CsLaSeTe (R3m)

The starting structure is a calculated one from the Open Quantum Materials Database.

Method
Structure relaxed by r2SCAN in the program VASP. Relaxed separately: the hybrid HSE06 (VASP).

Computing times, on virtual CPUs of a shared Intel Xeon server
Method | k-points | One run
r2SCAN (VASP) | 7×7×7 | 3.9 min on 1 CPU
mBJ (VASP) | 7×7×7 | 13 min on 1 CPU
HSE06 (VASP) | 4×4×4 | 2.4 min on 16 CPUs
LC-ωPBE (VASP) | 4×4×4 | 3.4 min on 16 CPUs
RPA@r2SCAN (VASP) | n/a | 60 min on 16 CPUs
One run is the wall time to compute the 4-atom cell from scratch, at fixed geometry with those k-points, plus any analysis of its bands, orbitals and charges, which differs between methods. Semilocal runs correct the energies, forces and stresses of HSE06 (VASP) and LC-ωPBE (VASP) for a coarse k-mesh, and a single run's time leaves them out. The RPA's time for a cell covers about twenty starts of its program, on the primitive cell and several k-meshes, which count as one run.

Spin-orbit coupling is left out of the properties listed below, though the crystal holds Te. For the thermal conductivity, force constants were fitted to randomly displaced supercells, with k-meshes of their own, for the phonons' Boltzmann equation with three-phonon, four-phonon and isotope scattering. The crystal is perfect, ordered and at its 0 K volume, and conduction and scattering by electrons are left out. With r2SCAN or PBEsol, half of about 90 measured crystals came within a fifth and nine in ten within a factor of 2, not counting the softest and most anharmonic, for which no value is given. Heat that tunnels between modes is added, by Wigner's formula. Where no program gave Born charges under r2SCAN, PBEsol's were used, which in eleven tests changed a value by up to 4%. A random alloy can conduct several times less than an ordered one, and tens of times less if its masses differ widely. A learned potential lacks long-range dipole forces, and is typically 10 to 25% from DFT. The HSE06 k-mesh is coarse, which can put its gap about 0.05 eV off.

Structure
{"space_group": "R3m (No. 160, hexagonal axes)", "abc_angstrom": [4.616, 4.616, 26.014], "angles": [90, 90, 120], "sites": [["Se", "3a", 0, 0, 0.7667], ["Te", "3a", 0, 0, 0.2292], ["Cs", "3a", 0, 0, 0.0004], ["La", "3a", 0, 0, 0.4915]]}

Stability
At 0 K, r2SCAN finds no imaginary vibration at the zone centre. The RPA's numerical error is about 5 meV per atom in a crystal with a clear gap and 15 in one without, or at times three times that, so it doesn't resolve smaller differences. In RPA@r2SCAN (VASP), at the r2SCAN geometry, this crystal's formation energy from the elements is −1.834 eV/atom.

Properties
Method | Band gap (eV) | Formation energy (eV/atom) | Volume per atom (Å³) | Mean lattice thermal conductivity at 300 K (W/(m K))
r2SCAN | 2.07 | −1.928 | 40.00 | 1.62
HSE06 | 2.40 | −1.858 | 39.74 | n/a

In r2SCAN the gap is indirect; the valence edge is mainly Te p; the conduction edge is mainly La d. LC-ωPBE typically makes a semiconductor's gap 4.5 eV too wide. The hybrid LC-ωPBE in the program VASP disagrees on the band gap, giving 6.84 eV. LDA in the program GPAW disagrees on the volume per atom, giving 36.81 Å³.